Relaxed structures: SnGeSi3

In SnGeSi3, every Sn atom was replaced by C or Pb. Each began in the structure of SnGeSi3, and the atoms and the lattice relaxed within its symmetry.

SnGeSi3 (R3m), relaxed in r2SCAN:
{"group": "R3m", "cell": {"a": 4.039, "c": 49.609}, "sites": [["Ge", "3a", 0, 0, 0.6953], ["Ge", "3a", 0, 0, 0.9027], ["Si", "3a", 0, 0, 0.1016], ["Si", "3a", 0, 0, 0.1486], ["Si", "3a", 0, 0, 0.2992], ["Si", "3a", 0, 0, 0.3467], ["Si", "3a", 0, 0, 0.554], ["Si", "3a", 0, 0, 0.9514], ["Sn", "3a", 0, 0, 0.5017], ["Sn", "3a", 0, 0, 0.7487]]}

CGeSi3 (R3m), relaxed in r2SCAN:
{"group": "R3m", "cell": {"a": 3.574, "c": 44.723}, "sites": [["C", "3a", 0, 0, 0.2459], ["C", "3a", 0, 0, 0.5026], ["Ge", "3a", 0, 0, 0.1048], ["Ge", "3a", 0, 0, 0.2911], ["Si", "3a", 0, 0, 0.052], ["Si", "3a", 0, 0, 0.4601], ["Si", "3a", 0, 0, 0.6462], ["Si", "3a", 0, 0, 0.6982], ["Si", "3a", 0, 0, 0.8483], ["Si", "3a", 0, 0, 0.9007]]}

CGeSi3 (R3m), relaxed in PBEsol:
{"group": "R3m", "cell": {"a": 3.536, "c": 45.018}, "sites": [["C", "3a", 0, 0, 0.4968], ["C", "3a", 0, 0, 0.7546], ["Ge", "3a", 0, 0, 0.7098], ["Ge", "3a", 0, 0, 0.8954], ["Si", "3a", 0, 0, 0.0996], ["Si", "3a", 0, 0, 0.1516], ["Si", "3a", 0, 0, 0.3021], ["Si", "3a", 0, 0, 0.3535], ["Si", "3a", 0, 0, 0.5391], ["Si", "3a", 0, 0, 0.9476]]}

PbGeSi3 (R3m), relaxed in PBEsol:
{"group": "R3m", "cell": {"a": 4.058, "c": 50.36}, "sites": [["Ge", "3a", 0, 0, 0.6931], ["Ge", "3a", 0, 0, 0.904], ["Pb", "3a", 0, 0, 0.5033], ["Pb", "3a", 0, 0, 0.7471], ["Si", "3a", 0, 0, 0.1024], ["Si", "3a", 0, 0, 0.148], ["Si", "3a", 0, 0, 0.2986], ["Si", "3a", 0, 0, 0.3454], ["Si", "3a", 0, 0, 0.5561], ["Si", "3a", 0, 0, 0.952]]}

PbGeSi3 (R3m), held on the lattice of SnGeSi3, relaxed in r2SCAN:
{"group": "R3m", "cell": {"a": 4.039, "c": 49.609}, "sites": [["Ge", "3a", 0, 0, 0.6931], ["Ge", "3a", 0, 0, 0.9039], ["Pb", "3a", 0, 0, 0.5031], ["Pb", "3a", 0, 0, 0.7472], ["Si", "3a", 0, 0, 0.1022], ["Si", "3a", 0, 0, 0.1481], ["Si", "3a", 0, 0, 0.2986], ["Si", "3a", 0, 0, 0.3456], ["Si", "3a", 0, 0, 0.5561], ["Si", "3a", 0, 0, 0.952]]}

PbGeSi3 (R3m), held on the lattice of SnGeSi3, relaxed in PBEsol:
{"group": "R3m", "cell": {"a": 4.029, "c": 49.483}, "sites": [["Ge", "3a", 0, 0, 0.6928], ["Ge", "3a", 0, 0, 0.904], ["Pb", "3a", 0, 0, 0.5034], ["Pb", "3a", 0, 0, 0.7469], ["Si", "3a", 0, 0, 0.1021], ["Si", "3a", 0, 0, 0.1482], ["Si", "3a", 0, 0, 0.2984], ["Si", "3a", 0, 0, 0.3454], ["Si", "3a", 0, 0, 0.5564], ["Si", "3a", 0, 0, 0.9523]]}
